Tetragonal Pd6ZnSi from first principles

The starting structure is a calculated one from the Alexandria database (agm005821087).

Structure relaxed by r2SCAN in our DFT code. Also run on that structure: the hybrid HSE06 (our DFT code). Relaxed separately: PBEsol (our DFT code) and the machine-learned potential PET-OMat-S.

Computing times, on virtual CPUs of a shared AMD EPYC server
Method | k-points | One run
r2SCAN (our DFT code) | 9×9×9 | 59 s on 1 CPU
r2SCAN (VASP) | 9×9×9 | not given
PBEsol (our DFT code) | 9×9×9 | 45 s on 1 CPU
r2SCAN+rVV10 (our DFT code) | 9×9×9 | 86 s on 1 CPU
HSE06 (our DFT code) | 9×9×9 | 2.4 min on 12 CPUs
HSE03 (our DFT code) | 9×9×9 | 1.8 min on 12 CPUs
PET-OMat-S | n/a | under 1 s on 1 CPU
One run is the wall time to compute the 8-atom cell from scratch, at fixed geometry with those k-points, plus any analysis of its bands, orbitals and charges, which differs between methods.

HSE06 tends to make a metal's bands too wide and its moments too large, so a GGA is often nearer to measurement. The density of states is a broadened average over interpolated bands, and can be 20% or more from the value at the Fermi level itself.

Property | r2SCAN | HSE06 | PBEsol | PET-OMat-S
Formation energy (eV/atom) | −0.409 | n/a | −0.421 | −0.406
Volume per atom (Å³) | 14.25 | n/a | 13.96 | 14.65
Bulk modulus (GPa) | n/a | n/a | 193 | 160
Density of states at E_F (states/eV per atom) | 0.43 | 0.33 | 0.45 | n/a
Shear modulus (GPa) | n/a | n/a | 54 | 49
Debye temperature from elasticity (K) | n/a | n/a | 311 | 296
Highest phonon at Γ (cm⁻¹) | n/a | n/a | 285 | 267

It has no band gap in r2SCAN, and the states at the Fermi level are mainly Pd d. It has none in HSE06 or HSE03 either.

At 0 K, PBEsol finds no imaginary vibration at the zone centre.

Tetragonal, I4/mmm (No. 139), with a = 4.069 Å, c = 13.767 Å
Si 2b (0, 0, 1/2)
Zn 2a (0, 0, 0)
Pd 4e (0, 0, 0.2511), 8g (0, 1/2, 0.1092)